Relaxed structures: Hg4Zn2Se3Te3

In Hg4Zn2Se3Te3, one Zn atom in 6 (next to 4 Se) was replaced by Cu, Ga or Cd. All runs used one cell of 36 atoms, in which the atoms and the lattice relaxed.

Hg4Zn2Se3Te3 (P3m1), relaxed in r2SCAN (VASP):
{"group": "P3m1", "cell": {"a": 4.391, "c": 21.676}, "sites": [["Hg", "1a", 0, 0, 0.9865], ["Hg", "1b", "1/3", "2/3", 0.3548], ["Hg", "1b", "1/3", "2/3", 0.8213], ["Hg", "1c", "2/3", "1/3", 0.1699], ["Se", "1a", 0, 0, 0.3963], ["Se", "1a", 0, 0, 0.8649], ["Se", "1c", "2/3", "1/3", 0.5387], ["Te", "1b", "1/3", "2/3", 0.2245], ["Te", "1b", "1/3", "2/3", 0.6913], ["Te", "1c", "2/3", "1/3", 0.0411], ["Zn", "1a", 0, 0, 0.5089], ["Zn", "1c", "2/3", "1/3", 0.6518]]}

Hg4Zn2Se3Te3 (P3m1), relaxed in PBEsol (VASP):
{"group": "P3m1", "cell": {"a": 4.358, "c": 21.49}, "sites": [["Hg", "1a", 0, 0, 0.9866], ["Hg", "1b", "1/3", "2/3", 0.1698], ["Hg", "1c", "2/3", "1/3", 0.3546], ["Hg", "1c", "2/3", "1/3", 0.8217], ["Se", "1a", 0, 0, 0.3959], ["Se", "1a", 0, 0, 0.8648], ["Se", "1b", "1/3", "2/3", 0.5384], ["Te", "1b", "1/3", "2/3", 0.041], ["Te", "1c", "2/3", "1/3", 0.2242], ["Te", "1c", "2/3", "1/3", 0.6915], ["Zn", "1a", 0, 0, 0.5093], ["Zn", "1b", "1/3", "2/3", 0.6522]]}

Cu substituting for Zn (next to 4 Se) in Hg4Zn2Se3Te3 (P3m1), 1 in 6, spin-polarized, relaxed in r2SCAN (VASP):
{"group": "P31m", "cell": {"a": 7.584, "c": 21.613}, "sites": [["Cu", "1a", 0, 0, 0.5124], ["Hg", "1a", 0, 0, 0.9854], ["Hg", "2b", "1/3", "2/3", 0.9856], ["Hg", "3c", 0, 0.3326, 0.1707], ["Hg", "3c", 0, 0.6665, 0.8189], ["Hg", "3c", 0, 0.672, 0.3586], ["Se", "1a", 0, 0, 0.4018], ["Se", "1a", 0, 0, 0.8642], ["Se", "2b", "1/3", "2/3", 0.3963], ["Se", "2b", "1/3", "2/3", 0.8643], ["Se", "3c", 0, 0.3333, 0.5366], ["Te", "3c", 0, 0.3333, 0.0415], ["Te", "3c", 0, 0.6666, 0.6896], ["Te", "3c", 0, 0.6668, 0.2259], ["Zn", "2b", "1/3", "2/3", 0.5108], ["Zn", "3c", 0, 0.3327, 0.6489]]}

Cu substituting for Zn (next to 4 Se) in Hg4Zn2Se3Te3 (P3m1), 1 in 6, spin-polarized, relaxed in PBEsol (VASP):
{"group": "P31m", "cell": {"a": 7.522, "c": 21.434}, "sites": [["Cu", "1a", 0, 0, 0.513], ["Hg", "1a", 0, 0, 0.9852], ["Hg", "2b", "1/3", "2/3", 0.9856], ["Hg", "3c", 0, 0.3324, 0.1707], ["Hg", "3c", 0, 0.6664, 0.8192], ["Hg", "3c", 0, 0.6727, 0.3583], ["Se", "1a", 0, 0, 0.4021], ["Se", "1a", 0, 0, 0.8639], ["Se", "2b", "1/3", "2/3", 0.3961], ["Se", "2b", "1/3", "2/3", 0.8642], ["Se", "3c", 0, 0.3299, 0.5362], ["Te", "3c", 0, 0.3331, 0.0415], ["Te", "3c", 0, 0.6665, 0.2259], ["Te", "3c", 0, 0.6665, 0.6897], ["Zn", "2b", "1/3", "2/3", 0.5112], ["Zn", "3c", 0, 0.3326, 0.649]]}

Ga substituting for Zn (next to 4 Se) in Hg4Zn2Se3Te3 (P3m1), 1 in 6, relaxed in r2SCAN (VASP):
{"group": "P31m", "cell": {"a": 7.652, "c": 21.6}, "sites": [["Ga", "1a", 0, 0, 0.5101], ["Hg", "1a", 0, 0, 0.9875], ["Hg", "2b", "1/3", "2/3", 0.9867], ["Hg", "3c", 0, 0.336, 0.1693], ["Hg", "3c", 0, 0.663, 0.3532], ["Hg", "3c", 0, 0.6672, 0.8237], ["Se", "1a", 0, 0, 0.3961], ["Se", "1a", 0, 0, 0.8647], ["Se", "2b", "1/3", "2/3", 0.3955], ["Se", "2b", "1/3", "2/3", 0.8642], ["Se", "3c", 0, 0.3412, 0.5391], ["Te", "3c", 0, 0.3339, 0.0402], ["Te", "3c", 0, 0.667, 0.6917], ["Te", "3c", 0, 0.6687, 0.2234], ["Zn", "2b", "1/3", "2/3", 0.5078], ["Zn", "3c", 0, 0.3335, 0.6539]]}

Ga substituting for Zn (next to 4 Se) in Hg4Zn2Se3Te3 (P3m1), 1 in 6, relaxed in PBEsol (VASP):
{"group": "P31m", "cell": {"a": 7.595, "c": 21.413}, "sites": [["Ga", "1a", 0, 0, 0.5094], ["Hg", "1a", 0, 0, 0.9874], ["Hg", "2b", "1/3", "2/3", 0.987], ["Hg", "3c", 0, 0.3356, 0.1695], ["Hg", "3c", 0, 0.663, 0.3533], ["Hg", "3c", 0, 0.667, 0.8243], ["Se", "1a", 0, 0, 0.3945], ["Se", "1a", 0, 0, 0.8645], ["Se", "2b", "1/3", "2/3", 0.3949], ["Se", "2b", "1/3", "2/3", 0.8642], ["Se", "3c", 0, 0.3398, 0.5388], ["Te", "3c", 0, 0.3338, 0.0402], ["Te", "3c", 0, 0.6669, 0.692], ["Te", "3c", 0, 0.6685, 0.2232], ["Zn", "2b", "1/3", "2/3", 0.5079], ["Zn", "3c", 0, 0.3336, 0.6541]]}

Cd substituting for Zn (next to 4 Se) in Hg4Zn2Se3Te3 (P3m1), 1 in 6, relaxed in r2SCAN (VASP):
{"group": "P31m", "cell": {"a": 7.639, "c": 21.716}, "sites": [["Cd", "1a", 0, 0, 0.5106], ["Hg", "1a", 0, 0, 0.9875], ["Hg", "2b", "1/3", "2/3", 0.9864], ["Hg", "3c", 0, 0.3328, 0.1691], ["Hg", "3c", 0, 0.6627, 0.3531], ["Hg", "3c", 0, 0.6679, 0.8226], ["Se", "1a", 0, 0, 0.3889], ["Se", "1a", 0, 0, 0.8658], ["Se", "2b", "1/3", "2/3", 0.396], ["Se", "2b", "1/3", "2/3", 0.8648], ["Se", "3c", 0, 0.3516, 0.5408], ["Te", "3c", 0, 0.3338, 0.0403], ["Te", "3c", 0, 0.6657, 0.2227], ["Te", "3c", 0, 0.6695, 0.6925], ["Zn", "2b", "1/3", "2/3", 0.509], ["Zn", "3c", 0, 0.3375, 0.6538]]}

Cd substituting for Zn (next to 4 Se) in Hg4Zn2Se3Te3 (P3m1), 1 in 6, relaxed in PBEsol (VASP):
{"group": "P31m", "cell": {"a": 7.582, "c": 21.536}, "sites": [["Cd", "1a", 0, 0, 0.5105], ["Hg", "1a", 0, 0, 0.9875], ["Hg", "2b", "1/3", "2/3", 0.9867], ["Hg", "3c", 0, 0.3327, 0.1691], ["Hg", "3c", 0, 0.6628, 0.3529], ["Hg", "3c", 0, 0.6677, 0.8229], ["Se", "1a", 0, 0, 0.3886], ["Se", "1a", 0, 0, 0.8657], ["Se", "2b", "1/3", "2/3", 0.3956], ["Se", "2b", "1/3", "2/3", 0.8648], ["Se", "3c", 0, 0.3508, 0.5405], ["Te", "3c", 0, 0.3337, 0.0403], ["Te", "3c", 0, 0.6657, 0.2225], ["Te", "3c", 0, 0.6692, 0.6927], ["Zn", "2b", "1/3", "2/3", 0.5092], ["Zn", "3c", 0, 0.3366, 0.654]]}
